Computed properties of Ir3Pt2Al5 (P4/mmm)

This crystal was modelled from Co3Pt2Al5 (P4/mmm; itself made from CoAl by substitution) by replacing Co by Ir.

Structure relaxed by r2SCAN in the program VASP. Relaxed separately: PBEsol (VASP), the machine-learned potential PET-OMat-S and MS2 (VASP).

Computing times, on virtual CPUs of a shared AMD EPYC server
Method | k-points | One run
r2SCAN (VASP) | 11×11×2 | 4.3 min on 2 CPUs
PBEsol (VASP) | 11×11×2 | 1.9 min on 1 CPU
MS2 (VASP) | 11×11×2 | 5.9 min on 2 CPUs
rMS-RPBEl (VASP) | 11×11×2 | 3.7 min on 2 CPUs
HSE06 (VASP) | 10×10×2 | 11 min on 16 CPUs
PET-OMat-S | n/a | under 1 s on 1 CPU
One run is the wall time to compute the 10-atom cell from scratch, at fixed geometry with those k-points, plus any analysis of its bands, orbitals and charges, which differs between methods. HSE06 (VASP) takes its exact exchange from every second k-point along each axis.

Optical values are for the mean permittivity over polarisations, from direct transitions, broadened by 0.1 eV or more, and lack excitons, local fields and phonons. They have a k-mesh of their own (18×18×4), which can leave them a few per cent off. Free electrons have Gaussian fillings of 0.2 eV here, and an assumed damping of 0.1 eV. In tests on known metals, the reflectance of orange or red light was typically 5 points off, but up to 30 in coloured ones such as copper and gold. In tests on known crystals, the index and extinction at 193 nm were typically 0.1 off, and at times 0.6. The density of states is a broadened average over interpolated bands, and can be 20% or more from the value at the Fermi level itself.

Formation energy (eV/atom): r2SCAN gives −1.031, PBEsol gives −0.938, PET-OMat-S gives −0.941, MS2 gives −0.948
Volume per atom (Å³): r2SCAN gives 13.82, PBEsol gives 13.77, PET-OMat-S gives 14.14, MS2 gives 13.70
Reflectance at 589 nm (%): r2SCAN gives 51.7, PBEsol gives 47.8, MS2 gives 48.5
Refractive index at 589 nm: r2SCAN gives 1.86, PBEsol gives 2.06, MS2 gives 2.01
Extinction coefficient at 193 nm: r2SCAN gives 1.36, PBEsol gives 1.66, MS2 gives 1.55
Bulk modulus (GPa): PET-OMat-S gives 207
Density of states at E_F (states/eV per atom): r2SCAN gives 0.23, PBEsol gives 0.27, MS2 gives 0.25

It has no band gap in r2SCAN, and the states at the Fermi level are mainly Ir d and Pt d. It has none in HSE06 either. In GPAW, PBEsol gives a reflectance at 589 nm of 51.7% (while in VASP it gives 47.8%) and a refractive index at 589 nm of 1.83 (while in VASP it gives 2.06).

At 0 K, PET-OMat-S finds it unstable, with imaginary vibration in a supercell of 40 atoms (down to 35i cm⁻¹).

Tetragonal, P4/mmm (No. 123), with a = 2.965 Å, c = 15.729 Å
Al 2g (0, 0, 0.2078), 1a (0, 0, 0), 2g (0, 0, 0.4029)
Ir 2h (1/2, 1/2, 0.3059), 1d (1/2, 1/2, 1/2)
Pt 2h (1/2, 1/2, 0.1060)